Trigonal RhCo2CuAl4 from first principles

This crystal was modelled from RuCo2CuAl4 (R-3m; itself made from RuCoAl2 by substitution) by replacing Ru by Ni, then replacing Ni by Rh.

How was it computed?
r2SCAN: meta-GGA DFT (VASP), gave the structure
PET-OMat-S: machine-learned potential, relaxed for itself
LAK: meta-GGA DFT (VASP), at the r2SCAN geometry

Computing times, on virtual CPUs of a shared Intel Xeon server
Method | k-points | One run
r2SCAN (VASP) | 10×10×10 | not given
r2SCAN (GPAW) | 10×10×10 | 8.9 min on 8 CPUs
OFR2 (VASP) | 10×10×10 | not given
LAK (VASP) | 10×10×10 | not given
PET-OMat-S | n/a | under 1 s on 1 CPU
One run is the wall time to compute the 8-atom cell from scratch, at fixed geometry with those k-points, plus any analysis of its bands, orbitals and charges, which differs between methods.

The properties listed below are for a state with no moment on Co. The density of states is a broadened average over interpolated bands, and can be 20% or more from the value at the Fermi level itself.

Where are the atoms?
The crystal is trigonal (R-3m). Its primitive cell in fractional coordinates:
a, b, c = 4.097, 4.097, 7.118 Å; α, β, γ = 106.73°, 106.73°, 60°
Al 0.3742 0.3742 0.1225
Al 0.6258 0.6258 0.8775
Al 0.8757 0.8757 0.6271
Al 0.1243 0.1243 0.3729
Co 0.2494 0.2494 0.7482
Co 0.7506 0.7506 0.2518
Cu 0 0 0
Rh 0.5 0.5 0.5

What does the calculation predict?
Property | Method and value
Formation energy (eV/atom) | r2SCAN gives −0.590, PET-OMat-S gives −0.588
Volume per atom (Å³) | r2SCAN gives 12.20, PET-OMat-S gives 12.54
Bulk modulus (GPa) | PET-OMat-S gives 158
Density of states at E_F (states/eV per atom) | r2SCAN gives 0.60, LAK gives 0.66

It has no band gap in r2SCAN, and the states at the Fermi level are mainly Co d. RPA@r2SCAN in the program VASP has no result, as it didn't converge within the allowed steps.

What is known of its stability?
At 0 K, PET-OMat-S finds no imaginary vibration in a supercell of 32 atoms.